Relaxed structures: Sn5Ge3Si2

The amount of Al in Sn5Ge3Si2 was varied, by putting it in place of one Sn atom (next to 3 Ge and 1 Sn) in cells of 30 and 10 atoms. In each cell the atoms and the lattice relaxed.

Sn5Ge3Si2 (R3m), relaxed in r2SCAN (our DFT code):
{"group": "R3m", "cell": {"a": 4.292, "c": 52.999}, "sites": [["Ge", "3a", 0, 0, 0.2469], ["Ge", "3a", 0, 0, 0.8002], ["Ge", "3a", 0, 0, 0.8466], ["Si", "3a", 0, 0, 0.055], ["Si", "3a", 0, 0, 0.4005], ["Sn", "3a", 0, 0, 0.0059], ["Sn", "3a", 0, 0, 0.1969], ["Sn", "3a", 0, 0, 0.4499], ["Sn", "3a", 0, 0, 0.5974], ["Sn", "3a", 0, 0, 0.6506]]}

Sn5Ge3Si2 (R3m), relaxed in PBEsol (our DFT code):
{"group": "R3m", "cell": {"a": 4.273, "c": 52.961}, "sites": [["Ge", "3a", 0, 0, 0.1535], ["Ge", "3a", 0, 0, 0.1999], ["Ge", "3a", 0, 0, 0.7532], ["Si", "3a", 0, 0, 0.5996], ["Si", "3a", 0, 0, 0.9447], ["Sn", "3a", 0, 0, 0.3495], ["Sn", "3a", 0, 0, 0.4026], ["Sn", "3a", 0, 0, 0.5504], ["Sn", "3a", 0, 0, 0.8031], ["Sn", "3a", 0, 0, 0.9936]]}

Sn5Ge3Si2 (R3m), relaxed in PBE (CP2K):
{"group": "R3m", "cell": {"a": 4.357, "c": 53.895}, "sites": [["Ge", "3a", 0, 0, 0.247], ["Ge", "3a", 0, 0, 0.7999], ["Ge", "3a", 0, 0, 0.8464], ["Si", "3a", 0, 0, 0.0551], ["Si", "3a", 0, 0, 0.4004], ["Sn", "3a", 0, 0, 0.0062], ["Sn", "3a", 0, 0, 0.1969], ["Sn", "3a", 0, 0, 0.4495], ["Sn", "3a", 0, 0, 0.5976], ["Sn", "3a", 0, 0, 0.6509]]}

Al substituting for Sn (next to 3 Ge and 1 Sn) in Sn5Ge3Si2 (R3m), 6.67% Al, relaxed in r2SCAN (our DFT code):
30
Lattice="-6.3806 3.6838 -0.0002 0.0009 7.3692 -0.0001 2.1265 -1.2277 -17.6905" pbc="T T T"
Sn 0.043 2.481 -17.376
Sn -2.168 6.165 -17.376
Sn -4.253 9.776 -17.376
Si 0.004 2.459 -14.775
Si -2.13 6.143 -14.776
Si -4.253 9.821 -14.776
Si -2.125 1.229 -14.118
Si -4.253 4.911 -14.118
Si -0.001 4.914 -14.116
Sn -2.125 1.229 -11.503
Sn -4.254 4.91 -11.503
Sn -0.002 4.914 -11.5
Ge 0 0.002 -10.568
Ge -2.128 3.684 -10.568
Ge -4.252 7.368 -10.573
Ge -2.124 3.686 -8.122
Ge -4.257 7.371 -8.126
Ge 0 7.366 -8.122
Sn -4.251 2.457 -7.178
Sn 0.001 2.453 -7.177
Sn -2.131 6.143 -7.178
Ge 0 2.565 -4.536
Ge -2.033 6.087 -4.536
Ge -4.347 9.771 -4.536
Al 0 4.913 -3.75
Sn -2.127 1.228 -3.742
Sn -4.254 4.912 -3.742
Sn 0.001 4.913 -1.051
Sn -2.127 1.228 -0.906
Sn -4.254 4.912 -0.906

Al substituting for Sn (next to 3 Ge and 1 Sn) in Sn5Ge3Si2 (R3m), 6.67% Al, relaxed in PBEsol (our DFT code):
30
Lattice="-6.3567 3.67 -0.0002 0.0013 7.3423 -0.0001 2.1184 -1.2231 -17.6521" pbc="T T T"
Sn 0.045 2.472 -17.33
Sn -2.161 6.143 -17.33
Sn -4.236 9.738 -17.33
Si 0.004 2.45 -14.737
Si -2.121 6.12 -14.738
Si -4.237 9.785 -14.737
Si -2.117 1.224 -14.095
Si -4.237 4.892 -14.095
Si -0.001 4.896 -14.093
Sn -2.117 1.225 -11.489
Sn -4.238 4.892 -11.489
Sn -0.002 4.896 -11.486
Ge -4.236 7.341 -10.556
Ge 0 0.002 -10.549
Ge -2.12 3.67 -10.549
Ge -2.115 3.674 -8.105
Ge -4.243 7.345 -8.11
Ge 0 7.337 -8.105
Sn -4.233 2.449 -7.158
Sn 0.001 2.442 -7.158
Sn -2.125 6.122 -7.158
Ge 0 2.556 -4.523
Ge -2.027 6.065 -4.523
Ge -4.331 9.735 -4.523
Sn -2.119 1.224 -3.73
Sn -4.238 4.894 -3.73
Al 0 4.895 -3.737
Sn 0.002 4.894 -1.051
Sn -2.118 1.223 -0.906
Sn -4.237 4.893 -0.907

Al substituting for Sn (next to 3 Ge and 1 Sn) in Sn5Ge3Si2 (R3m), 6.67% Al, relaxed in PBE (CP2K):
30
Lattice="-6.4756 3.7387 -0.0001 0.0014 7.4798 0 2.1584 -1.2461 -17.9517" pbc="T T T"
Sn 0.043 2.518 -17.632
Sn -2.2 6.257 -17.632
Sn -4.316 9.923 -17.632
Si 0.005 2.496 -14.997
Si -2.161 6.235 -14.997
Si -4.316 9.967 -14.997
Si -2.157 1.247 -14.337
Si -4.316 4.984 -14.337
Si 0 4.987 -14.335
Sn -2.157 1.248 -11.693
Sn -4.317 4.984 -11.693
Sn -0.001 4.988 -11.689
Ge 0 0.002 -10.738
Ge -2.16 3.739 -10.738
Ge -4.314 7.478 -10.744
Ge -4.32 7.481 -8.25
Ge -2.155 3.742 -8.246
Ge 0.001 7.476 -8.246
Sn -4.313 2.494 -7.28
Sn 0.001 2.49 -7.28
Sn -2.162 6.235 -7.279
Ge 0.001 2.615 -4.588
Ge -2.052 6.172 -4.588
Ge -4.421 9.911 -4.588
Sn -2.158 1.246 -3.782
Sn -4.316 4.985 -3.782
Al 0.001 4.986 -3.784
Sn 0.001 4.987 -1.053
Sn -2.159 1.247 -0.903
Sn -4.318 4.986 -0.903

Al substituting for Sn (next to 3 Ge and 1 Sn) in Sn5Ge3Si2 (R3m), 20% Al, relaxed in r2SCAN (our DFT code):
10
Lattice="2.0972 -3.6324 0 -4.1944 0 0 0.0001 2.4216 -17.6772" pbc="T T T"
Sn -2.097 -1.211 -17.388
Si -2.097 -1.211 -14.788
Si -2.097 1.211 -14.11
Sn -2.097 1.211 -11.491
Ge 0 0 -10.518
Ge 0 0 -8.083
Sn -2.097 -1.211 -7.06
Ge -2.097 -1.211 -4.43
Al 0 -2.422 -3.835
Sn 0 -2.422 -1.103

Al substituting for Sn (next to 3 Ge and 1 Sn) in Sn5Ge3Si2 (R3m), 20% Al, relaxed in PBEsol (our DFT code):
10
Lattice="2.0913 -3.6225 0.0001 -4.1828 -0.0001 -0.0001 -0.0001 2.4151 -17.6139" pbc="T T T"
Sn -2.092 -1.207 -17.321
Si -2.091 -1.208 -14.727
Si -2.091 1.207 -14.074
Sn -2.091 1.207 -11.464
Ge 0 0 -10.484
Ge 0 0 -8.049
Sn -2.091 -1.208 -7.02
Ge -2.092 -1.207 -4.392
Al 0 -2.415 -3.832
Sn 0 -2.415 -1.11

Al substituting for Sn (next to 3 Ge and 1 Sn) in Sn5Ge3Si2 (R3m), 20% Al, relaxed in PBE (CP2K):
10
Lattice="2.1278 -3.6855 0 -4.2556 0 0 0.0001 2.457 -17.9179" pbc="T T T"
Sn -2.128 -1.229 -17.621
Si -2.128 -1.229 -14.984
Si -2.128 1.228 -14.322
Sn -2.128 1.228 -11.672
Ge 0 0 -10.676
Ge 0 0 -8.195
Sn -2.128 -1.229 -7.144
Ge -2.128 -1.229 -4.458
Al 0 -2.457 -3.88
Sn 0 -2.457 -1.117
